Relaxed structures: V2MoCr

In V2MoCr, a fraction x of the Cr atoms was replaced by Mn. Every composition used one cell of 12 atoms with 3 of these sites, and the atoms and the lattice relaxed.

V2MoCr (Cmmm), relaxed in PBEsol (our DFT code):
{"group": "Cmmm", "cell": {"a": 4.181, "b": 4.188, "c": 5.929}, "sites": [["Cr", "2c", 0, 0.5, 0.5], ["Mo", "2b", 0, 0.5, 0], ["V", "4k", 0, 0, 0.2607]]}

V2MoCr (Cmmm), relaxed in vdW-DF2 (VASP):
{"group": "Cmmm", "cell": {"a": 4.302, "b": 4.314, "c": 6.108}, "sites": [["Cr", "2c", 0, 0.5, 0.5], ["Mo", "2b", 0, 0.5, 0], ["V", "4k", 0, 0, 0.2619]]}

V6Mo3MnCr2 (Cmmm), relaxed in vdW-DF2 (VASP):
{"group": "Cmmm", "cell": {"a": 4.301, "b": 12.905, "c": 6.097}, "sites": [["Cr", "4j", 0, 0.1666, 0.5], ["Mn", "2c", 0, 0.5, 0.5], ["Mo", "2b", 0, 0.5, 0], ["Mo", "4i", 0, 0.1664, 0], ["V", "4k", 0, 0, 0.2624], ["V", "8n", 0, 0.3338, 0.2622]]}

V6Mo3MnCr2 (Cmmm), relaxed in HISS (our DFT code):
{"group": "Cmmm", "cell": {"a": 4.094, "b": 12.696, "c": 5.939}, "sites": [["Cr", "4j", 0, 0.1669, 0.5], ["Mn", "2c", 0, 0.5, 0.5], ["Mo", "2b", 0, 0.5, 0], ["Mo", "4i", 0, 0.1661, 0], ["V", "4k", 0, 0, 0.2655], ["V", "8n", 0, 0.334, 0.2655]]}

V6Mo3MnCr2 (Cmmm), relaxed in HSE06 (our DFT code):
{"group": "Cmmm", "cell": {"a": 4.171, "b": 12.554, "c": 5.943}, "sites": [["Cr", "4j", 0, 0.1667, 0.5], ["Mn", "2c", 0, 0.5, 0.5], ["Mo", "2b", 0, 0.5, 0], ["Mo", "4i", 0, 0.1662, 0], ["V", "4k", 0, 0, 0.2642], ["V", "8n", 0, 0.3341, 0.2636]]}

V6Mo3Mn2Cr (Cmmm), relaxed in r2SCAN (our DFT code):
{"group": "Cmmm", "cell": {"a": 4.203, "b": 12.58, "c": 5.948}, "sites": [["Cr", "2c", 0, 0.5, 0.5], ["Mn", "4j", 0, 0.1669, 0.5], ["Mo", "2b", 0, 0.5, 0], ["Mo", "4i", 0, 0.1669, 0], ["V", "4k", 0, 0, 0.262], ["V", "8n", 0, 0.3327, 0.2623]]}

V6Mo3Mn2Cr (Cmmm), relaxed in HISS (our DFT code):
{"group": "Cmmm", "cell": {"a": 4.159, "b": 12.487, "c": 5.926}, "sites": [["Cr", "2c", 0, 0.5, 0.5], ["Mn", "4j", 0, 0.1667, 0.5], ["Mo", "2b", 0, 0.5, 0], ["Mo", "4i", 0, 0.1673, 0], ["V", "4k", 0, 0, 0.2655], ["V", "8n", 0, 0.3327, 0.266]]}

V2MoMn (P4/mmm), relaxed in PBEsol (our DFT code):
{"group": "P4/mmm", "cell": {"a": 2.945, "c": 5.901}, "sites": [["Mn", "1d", 0.5, 0.5, 0.5], ["Mo", "1c", 0.5, 0.5, 0], ["V", "2g", 0, 0, 0.2616]]}

V2MoMn (started in P4/mmm), relaxed in vdW-DF2 (VASP):
{"group": "Cmmm", "cell": {"a": 4.287, "b": 4.288, "c": 6.08}, "sites": [["Mn", "2c", 0, 0.5, 0.5], ["Mo", "2b", 0, 0.5, 0], ["V", "4k", 0, 0, 0.2626]]}

V2MoMn (P4/mmm), relaxed in r2SCAN (our DFT code):
{"group": "P4/mmm", "cell": {"a": 2.962, "c": 5.947}, "sites": [["Mn", "1d", 0.5, 0.5, 0.5], ["Mo", "1c", 0.5, 0.5, 0], ["V", "2g", 0, 0, 0.2625]]}

V2MoMn (started in P4/mmm), relaxed in HISS (our DFT code):
{"group": "Cmmm", "cell": {"a": 4.15, "b": 4.154, "c": 5.932}, "sites": [["Mn", "2c", 0, 0.5, 0.5], ["Mo", "2b", 0, 0.5, 0], ["V", "4k", 0, 0, 0.2659]]}

V2MoMn (started in P4/mmm), relaxed in HSE06 (our DFT code):
{"group": "Cmmm", "cell": {"a": 4.164, "b": 4.165, "c": 5.935}, "sites": [["Mn", "2c", 0, 0.5, 0.5], ["Mo", "2b", 0, 0.5, 0], ["V", "4k", 0, 0, 0.2644]]}
